Relaxed structures: Zr3Mo3GaSn

A uniaxial stress strained Zr3Mo3GaSn along [1-100]. Positive strain is tensile. Indices refer to the conventional cell of the ordered crystal (R3). On the cubic axes of the simpler crystal in which Zr and Mo aren't told apart, [1-100] is of the type <211>. The atoms and the rest of the lattice relaxed, so that the only stress is the imposed one.

Zr3Mo3GaSn (R3), +0.75% uniaxial strain along [1-100], relaxed in PBEsol (VASP):
8
Lattice="2.167 2.9944 -3.7064 -4.321 2.983 -0.0017 2.1686 2.9927 3.7059" pbc="T T T"
Mo -0.516 3.739 -2.765
Zr 2.126 5.241 -1.775
Zr -2.621 5.231 -0.914
Ga 0 4.546 -0.007
Sn 0.017 8.913 -0.005
Mo 2.705 3.741 0.925
Mo -2.157 3.718 1.829
Zr 0.511 5.236 2.703

Zr3Mo3GaSn (R3), +1.5% uniaxial strain along [1-100], relaxed in PBEsol (VASP):
8
Lattice="2.1772 3.0032 -3.6829 -4.3509 2.9829 -0.0143 2.1951 2.9937 3.6857" pbc="T T T"
Mo -0.532 3.793 -2.752
Zr 2.145 5.248 -1.731
Zr -2.669 5.247 -0.903
Ga -0.023 4.542 -0.021
Sn 0.021 8.93 -0.015
Mo -1.561 6.695 0.893
Mo -2.165 3.702 1.788
Zr 0.53 5.236 2.675

Zr3Mo3GaSn (R3), +2.25% uniaxial strain along [1-100], relaxed in PBEsol (VASP):
8
Lattice="2.1934 3.0045 -3.6687 -4.3798 2.9751 -0.0196 2.2176 2.9914 3.6724" pbc="T T T"
Mo -0.534 3.797 -2.745
Zr 2.165 5.246 -1.714
Zr -2.688 5.24 -0.897
Ga -0.03 4.536 -0.029
Sn 0.034 8.922 -0.022
Mo -1.554 6.687 0.879
Mo -2.176 3.688 1.774
Zr 0.544 5.229 2.662

Zr3Mo3GaSn (R3), +2.25% uniaxial strain along [1-100], other dimensions held, relaxed in PBEsol (VASP):
8
Lattice="2.1951 2.9969 -3.7184 -4.3902 2.9969 0 2.1951 2.9969 3.7184" pbc="T T T"
Mo -0.53 3.796 -2.768
Zr 2.152 5.246 -1.748
Zr -2.696 5.261 -0.903
Ga -0.03 4.557 -0.015
Sn -0.002 8.935 -0.002
Mo -1.595 6.698 0.919
Mo -2.195 3.714 1.812
Zr 0.505 5.248 2.705
